MgCo16Al12 (I-43m)

The starting structure is that of Mg13Al16 (I-43m), with Al replaced by Co, and the Mg on one of its sites replaced by Al.

VASP relaxed the atoms and the lattice in PBE, with PBE PAW potentials (Mg, Al, Co), a 520 eV cutoff, Gaussian smearing of 0.1 eV and 4×4×4 k-points along the computed cell's own vectors. The spins are collinear and spin–orbit coupling is left out, so no moment has an orbital part. An atom's moment is the part within a sphere round it, so the atoms' moments needn't add up to the cell's. In a test, such moments on V to Ni lay typically 0.2 to 0.4 μB from measured ordered moments.

Computing times, on virtual CPUs of a shared server
Method | k-points | Work | Runs | Total CPU time
PBE (VASP) | 4×4×4 | 1 cell of 29 atoms, relaxed | 3 | 51 min
A total includes any relaxation, mostly from another method's geometry, and further runs for band edges, spin states, other properties or references, whose cells and meshes can differ.

The PBE formation energy is against the pure elements, each relaxed by the same method, and has no fitted corrections. In a test on known compounds, such values lay typically 0.05 eV per atom from measured enthalpies, and over 0.18 in one case of ten. It doesn't show whether the crystal is stable against other compounds.

Net spin moment of the 29-atom cell: PBE gives 18.24 μB
Formation energy: PBE gives −0.215 eV/atom
Volume: PBE gives 12.43 Å³ per atom

In PBE the state given has parallel spins, and no gap or one of under 0.1 eV. Its spins started with sizes of 2.5 μB on Co. The crystal was relaxed from a start with parallel spins. No other order was tried, so the true one is left open. The relaxation kept the symmetry of the atoms and their starting spins. Any distortions of under 0.02 Å were then averaged out.

The crystal is cubic, I-43m (No. 217), with a = 8.967 Å. These and the sites are of the conventional cell, and the computed one has 29 atoms.

Element | Site | Position | Spin moment in PBE (μB)
Mg | 2a | 0, 0, 0 | −0.01
Al | 24g | 0.1430, 0.1430, 0.4463 | −0.02
Co | 24g | 0.0909, 0.0909, 0.7173 | 1.12
Co | 8c | 0.1758, 0.1758, 0.1758 | 1.41